Computed properties of Mn2CrCo6Ge3 (C2/m)

This crystal was built from MnCo2Ge (P4/mmm) by replacing 33.3% of the Mn by Cr in an ordered pattern.

PBEsol: plane-wave DFT (GPAW), gave the structure
PET-OMat-S: machine-learned potential, relaxed for itself
r2SCAN: meta-GGA DFT (GPAW), at the PBEsol geometry

Computing times, on virtual CPUs of a shared Intel Xeon server
Method | k-points | One run
PBEsol (GPAW) | 8×8×6 | 9.1 min on 8 CPUs
r2SCAN (GPAW) | 8×8×6 | 19 min on 8 CPUs
PET-OMat-S | n/a | under 1 s on 1 CPU
PBEsol+DMFT (w2dynamics) | 8×8×6 | not given
One run is the wall time to compute the 12-atom cell from scratch, at fixed geometry with those k-points, plus any analysis of its bands, orbitals and charges, which differs between methods. DMFT's k-points and times are for primitive cells, which can have fewer atoms, and one run covers its bands and all the iterations of its loop.

The formation energy's elemental references include antiferromagnetic fcc Mn. The density of states is a broadened average over interpolated bands, and can be 20% or more from the value at the Fermi level itself. The spins were started parallel, and another order may lie lower.

Property | Method and value
Formation energy (eV/atom) | PET-OMat-S gives −0.155
Spin moment per atom (μB) | PBEsol gives 1.17, r2SCAN gives 1.17
Volume per atom (Å³) | PBEsol gives 11.47, PET-OMat-S gives 11.91
Bulk modulus (GPa) | PET-OMat-S gives 179
Density of states within 0.4 eV of E_F (states/eV per atom) | PBEsol gives 0.59, r2SCAN gives 0.46

It has no band gap in PBEsol, and the states at the Fermi level are mainly Co d and Cr d. Dynamical mean-field theory (PBEsol+DMFT in w2dynamics; U = 7.3 eV and J = 0.88 eV on Co d; U = 4.5 eV and J = 0.7 eV on Cr d; U = 6 eV and J = 0.76 eV on Mn d) describes the paramagnet at 600 K. Such results depend on U and J. The paramagnet is a bad metal, in which d electrons of Cr and Mn scatter too strongly to form quasiparticles, so it has no mass enhancement. It has unscreened d moments of up to 3.4 μB.

At 0 K, PET-OMat-S finds no imaginary vibration in a supercell of 48 atoms. Its PBEsol energy of mixing from MnCo2Ge and CrCo2Ge in the P4/mmm structure is +4 meV/atom.

data_Mn2CrCo6Ge3
_symmetry_space_group_name_H-M 'C2/m'
_symmetry_Int_Tables_number 12
_cell_length_a 8.155
_cell_length_b 5.537
_cell_length_c 6.293
_cell_angle_alpha 90
_cell_angle_beta 104.36
_cell_angle_gamma 90
loop_
_atom_site_label
_atom_site_fract_x
_atom_site_fract_y
_atom_site_fract_z
Cr1 0 0 0
Mn1 0.3324 0 0.3313
Co1 0.25 0.25 0
Co2 0.0846 0.251 0.3347
Ge1 0.1652 0 0.6678
Ge2 0 0.5 0